Relaxed structures: Cs2PtC2

In Cs2PtC2, every Cs atom was replaced by K or Rb. Each began in the structure of Cs2PtC2, and the atoms and the lattice relaxed within its symmetry.

Cs2PtC2 (P-3m1), relaxed in r2SCAN+rVV10 (VASP):
{"group": "P-3m1", "cell": {"a": 5.634, "c": 5.205}, "sites": [["C", "2c", 0, 0, 0.3782], ["Cs", "2d", "1/3", "2/3", 0.2782], ["Pt", "1a", 0, 0, 0]]}

Rb2PtC2 (P-3m1), relaxed in r2SCAN+rVV10 (VASP):
{"group": "P-3m1", "cell": {"a": 5.348, "c": 5.197}, "sites": [["C", "2c", 0, 0, 0.3779], ["Pt", "1a", 0, 0, 0], ["Rb", "2d", "1/3", "2/3", 0.2843]]}
